Crystal record: TaRh2Al5 (I4/mmm)

TaRh2Al5 was built from TaNi2Al5 (I4/mmm) by replacing Ni by Co, then replacing Co by Rh.

Method
r2SCAN: meta-GGA DFT (our DFT code), gave the structure
HSE06: hybrid DFT (our DFT code), relaxed for itself
PBEsol: plane-wave DFT (our DFT code), relaxed for itself
RPA@r2SCAN: random-phase approximation (VASP), at the r2SCAN geometry

Computing times, on virtual CPUs of a shared Intel Xeon server
Method | k-points | One run
r2SCAN (our DFT code) | 9×9×9 | 79 s on 1 CPU
PBEsol (our DFT code) | 9×9×9 | 57 s on 1 CPU
TPSS (VASP) | 9×9×9 | not given
MS-PBEl (VASP) | 9×9×9 | not given
HSE06 (our DFT code) | 7×7×7 | 1.8 min on 4 CPUs
RPA@r2SCAN (VASP) | n/a | not given
PBEsol+DMFT (w2dynamics) | 10×10×10 | not given
One run is the wall time to compute the 8-atom cell from scratch, at fixed geometry with those k-points, plus any analysis of its bands, orbitals and charges, which differs between methods. The RPA's time for a cell covers about twenty starts of its program, on the primitive cell and several k-meshes, which count as one run. DMFT's k-points and times are for primitive cells, which can have fewer atoms, and one run covers its bands and all the iterations of its loop.

The RPA's numerical error is about 5 meV per atom in a crystal with a clear gap and 15 in one without, or at times three times that, so it doesn't resolve smaller differences. HSE06 tends to make a metal's bands too wide and its moments too large, so a GGA is often nearer to measurement. The density of states is a broadened average over interpolated bands, and can be 20% or more from the value at the Fermi level itself.

Structure
{"space_group": "I4/mmm (No. 139)", "abc_angstrom": [4.015, 4.015, 14.547], "angles": [90, 90, 90], "sites": [["Al", "2b", 0, 0, 0.5], ["Al", "8g", 0, 0.5, 0.1413], ["Rh", "4e", 0, 0, 0.242], ["Ta", "2a", 0, 0, 0]]}

Properties
Property | r2SCAN | HSE06 | PBEsol | RPA@r2SCAN
Formation energy (eV/atom) | −0.719 | −0.828 | −0.657 | −0.674
Volume per atom (Å³) | 14.66 | 14.63 | 14.58 | n/a
Bulk modulus (GPa) | 163 | 163 | 160 | n/a
Density of states at E_F (states/eV per atom) | 0.16 | 0.12 | 0.17 | n/a
Shear modulus (GPa) | 102 | 103 | 97 | n/a
Debye temperature from elasticity (K) | 502 | 504 | 489 | n/a

It has no band gap in r2SCAN, and the states at the Fermi level are mainly Rh d, Al p and Ta d. It has none in HSE06 either. Dynamical mean-field theory (PBEsol+DMFT in w2dynamics; U = 4.5 eV and J = 0.67 eV on Rh d) describes the paramagnet at 600 K. Such results depend on U and J. The paramagnet is a Fermi liquid. It has a mass enhancement of 1.0 and no large unscreened d moment.

Stability
At 0 K, PBEsol finds no imaginary vibration at the zone centre.